Computed properties of AgCuAl4 (R-3m)

AgCuAl4 was modelled from RuCuAl4 (C2/m; itself made from Al2Cu by substitution) by replacing Ru by Ag.

The geometry is from r2SCAN (our DFT code, 500 eV cutoff) under symmetry constraints. Values from PBEsol (our DFT code) follow a separate relaxation.

Computing times, on virtual CPUs of a shared AMD EPYC server
Method | k-points | One run
r2SCAN (our DFT code) | 10×10×10 | 47 s on 1 CPU
PBEsol (our DFT code) | 10×10×10 | 42 s on 1 CPU
rMS-RPBEl (VASP) | 10×10×10 | not given
r2SCAN+rVV10 (VASP) | 10×10×10 | not given
HSE06 (our DFT code) | 8×8×8 | 41 s on 6 CPUs
HSE12 (our DFT code) | 8×8×8 | 50 s on 6 CPUs
One run is the wall time to compute the 6-atom cell from scratch, at fixed geometry with those k-points, plus any analysis of its bands, orbitals and charges, which differs between methods.

The plasma energy is the unscreened one, from the bands' slopes on the Fermi surface, which was sampled on a fine grid of its own, and not on the k-mesh. It is not the plasmon's energy, which is shifted by transitions between bands. Among metals that have been measured, Drude fits to optical data mostly come within 10% of such values for simple and noble metals. They are up to about 40% lower for transition metals and their compounds, and lower still for strongly correlated ones. The mean over directions is a root mean square. The resistivity is only the part that phonons cause in a perfect, ordered crystal, by the Boltzmann equation with harmonic phonons and no thermal expansion. In tests, half of 74 compounds measured 1.1 to 2 times r2SCAN's value, or 1.2 to 2.1 times PBEsol's, in part from their defects. A quarter measured more, carbides often several times as much, and a few about a third less than was computed. The mean over directions is the inverse of the mean conductivity, and is near a polycrystal's value.

Trigonal, R-3m (No. 166, hexagonal axes), with a = 4.153 Å, c = 20.553 Å
Al 6c (0, 0, 0.3707), 6c (0, 0, 0.1188)
Cu 3a (0, 0, 0)
Ag 3b (0, 0, 1/2)

At 0 K, r2SCAN finds no imaginary vibration in a supercell of 384 atoms.

Method | Formation energy (eV/atom) | Volume per atom (Å³) | Resistivity from phonons at 300 K (mean over directions), in μΩ cm | Drude plasma energy (mean over directions), in eV
r2SCAN | −0.104 | 17.06 | 6.06 | 7.66
PBEsol | −0.106 | 16.95 | 5.71 | 7.59

It has no band gap in r2SCAN. It has none in HSE06 or HSE12 either.